Crystal record: Eu2PbBi2 (Ibam)

The starting structure is that of Ba2ZnSb2 (Ibam), with Ba replaced by Eu, Zn replaced by Pb, and Sb replaced by Bi.

Method
VASP relaxed the atoms and the lattice in PBE+U, with PBE PAW potentials (Eu, Pb_d, Bi), a 520 eV cutoff, Gaussian smearing of 0.1 eV, U = 6 eV on Eu f and 5×5×5 k-points along the computed cell's own vectors. The spins are collinear and spin–orbit coupling is left out, so no moment has an orbital part. An atom's moment is the part within a sphere round it, so the atoms' moments needn't add up to the cell's. In a test, a search of spin orders like the one below ended with antiparallel spins for three in four known antiferromagnets, and with parallel ones for seven in eight ferromagnets.

Computing times, on virtual CPUs of a shared Intel Xeon server
Method | k-points | Work | Runs | Total CPU time
PBE+U (VASP) | 5×5×5 | 1 cell of 10 atoms, relaxed | 13 | 60 h
A total includes any relaxation, mostly from another method's geometry, and further runs for band edges, spin states, other properties or references, whose cells and meshes can differ.

The atoms moved far, or the cell changed much in shape, as it relaxed. So its bonds may not be those of the starting structure. The PBE+U formation energy is against the pure elements, each relaxed by the same method, and has no fitted corrections. In a test on known compounds, such values lay typically 0.05 eV per atom from measured enthalpies, and over 0.18 in one case of ten. It doesn't show whether the crystal is stable against other compounds.

Structure
The crystal is orthorhombic (Ibam). Its 10-atom cell in POSCAR format:
Eu2PbBi2
1.0
-4.2481 6.7298 3.4936
4.2481 -6.7298 3.4936
4.2481 6.7298 -3.4936
Eu Pb Bi
4 2 4
Direct
0.8679 0.1611 0.029
0.1321 0.8389 0.971
0.6321 0.6611 0.2932
0.3679 0.3389 0.7068
0.75 0.25 0.5
0.25 0.75 0.5
0.626 0.2613 0.8874
0.374 0.7387 0.1126
0.874 0.7613 0.6353
0.126 0.2387 0.3647

Spin moments in μB, in the same order of atoms:
PBE+U: 6.76 −6.76 6.76 −6.76 0.00 0.00 0.02 −0.02 0.02 −0.02

Results
Net spin moment of the 10-atom cell: PBE+U gives 0.00 μB
Formation energy: PBE+U gives −0.532 eV/atom
Volume: PBE+U gives 39.95 Å³ per atom

In PBE+U the state given has antiparallel spins that cancel, and a gap at the computed k-points. Its spins started with sizes of 7 μB on Eu. The crystal was first relaxed from a start with parallel spins, and two other patterns of signs were then tried at that geometry. The lower lay 5 meV per atom of Eu below the first state, so it was relaxed in its turn and is the one given. The first had parallel spins, with a net moment of 28.08 μB for this cell. So small a difference leaves the true order open. The relaxation kept the symmetry of the atoms and their starting spins. Any distortions of under 0.02 Å were then averaged out.